Relaxed structures: CaSi2

Films of CaSi2 with (11-20) faces were cut to different thicknesses. Each has the bulk's composition, and bare surfaces. The in-plane lattice was held at the bulk's, and all atoms relaxed.

The (11-20) surface of CaSi2 (R-3m), 3.9 Å film, relaxed in PBEsol (Quantum ESPRESSO):
12
Lattice="10.1819 -0.0015 0 -1.4549 6.5078 0 0 0 14.9265" pbc="T T F"
Si 9.882 1.105 6.406
Si -1.155 5.402 6.406
Ca 7.42 2.86 6.496
Ca 1.307 3.647 6.496
Si 3.856 2.209 7.023
Si 4.871 4.297 7.023
Si 5.599 1.043 7.904
Si 3.128 5.463 7.904
Ca 2.035 0.393 8.43
Ca 6.692 6.113 8.43
Si -0.428 2.148 8.52
Si 9.155 4.358 8.52

The (11-20) surface of CaSi2 (R-3m), 5.8 Å film, relaxed in PBEsol (Quantum ESPRESSO):
18
Lattice="10.1819 -0.0015 0 -1.4549 6.5078 0 0 0 16.853" pbc="T T F"
Si 9.91 1.16 6.287
Si -1.183 5.346 6.287
Ca 7.275 2.826 6.502
Ca 1.452 3.68 6.502
Si 3.929 2.15 7.146
Si 4.798 4.356 7.146
Ca 2.006 0.4 8.426
Si 5.563 1.076 8.426
Si -0.464 2.113 8.426
Si 9.191 4.393 8.426
Si 3.164 5.43 8.426
Ca 6.721 6.107 8.426
Si 3.929 2.15 9.707
Si 4.798 4.356 9.707
Ca 7.275 2.826 10.351
Ca 1.452 3.68 10.351
Si 9.91 1.16 10.566
Si -1.183 5.346 10.566

The (11-20) surface of CaSi2 (R-3m), 7.7 Å film, relaxed in PBEsol (Quantum ESPRESSO):
24
Lattice="10.1819 -0.0015 0 -1.4549 6.5078 0 0 0 18.7795" pbc="T T F"
Si 9.872 1.129 6.242
Si -1.145 5.377 6.242
Ca 7.215 2.788 6.518
Ca 1.512 3.718 6.518
Si 3.935 2.2 7.023
Si 4.792 4.307 7.023
Si -0.408 2.126 8.346
Si 9.135 4.38 8.346
Ca 2.14 0.421 8.396
Ca 6.587 6.085 8.396
Si 5.417 1.152 8.512
Si 3.31 5.355 8.512
Si 4.037 2.101 10.268
Si 4.69 4.406 10.268
Si 9.863 1.126 10.433
Ca 7.314 2.832 10.383
Ca 1.413 3.675 10.383
Si -1.136 5.38 10.433
Si 5.519 1.053 11.757
Si 3.208 5.453 11.757
Ca 2.239 0.465 12.262
Ca 6.488 6.042 12.262
Si -0.417 2.123 12.538
Si 9.144 4.383 12.538
